Monoclinic Ga3B3As2Sb4 from first principles

Ga3B3As2Sb4 was built from Ga3Al3As2Sb4 (Cm; itself made from GaSb by substitution) by replacing Al by B.

Structure relaxed by PBEsol in the program VASP. Relaxed separately: the machine-learned potential PET-OMAD-S.

Computing times, on virtual CPUs of a shared server
Method | k-points | One run
PBEsol (VASP) | 6×4×3 | not given
SCAN (GPAW) | 6×4×3 | 17 min on 6 CPUs
HSEsol (VASP) | 4×2×2 | not given
PET-OMAD-S | n/a | under 1 s on 1 CPU
One run is the wall time to compute the 12-atom cell from scratch, at fixed geometry with those k-points, plus any analysis of its bands, orbitals and charges, which differs between methods.

The crystal is monoclinic, Cm (No. 8), with a = 20.213 Å, b = 3.872 Å, c = 6.825 Å, β = 108.8°. Its sites are B 2a (0.0050, 0, 0.015), 2a (0.8331, 0, 0.148), 2a (0.1698, 0, 0.837); Ga 2a (0.5009, 0, 0.489), 2a (0.6645, 0, 0.342), 2a (0.3257, 0, 0.662); As 2a (0.5378, 0, 0.181), 2a (0.1993, 0, 0.571); Sb 2a (0.0499, 0, 0.744), 2a (0.7139, 0, 0.024), 2a (0.8849, 0, 0.899), 2a (0.3650, 0, 0.339).

At 0 K, PET-OMAD-S finds no imaginary vibration in a supercell of 48 atoms. In PBEsol it is unstable against its elements.

Method | Formation energy (eV/atom) | Volume per atom (Å³) | Bulk modulus (GPa)
PBEsol | 0.167 | 21.07 | n/a
PET-OMAD-S | 0.147 | 20.91 | 75

It has no band gap in PBEsol.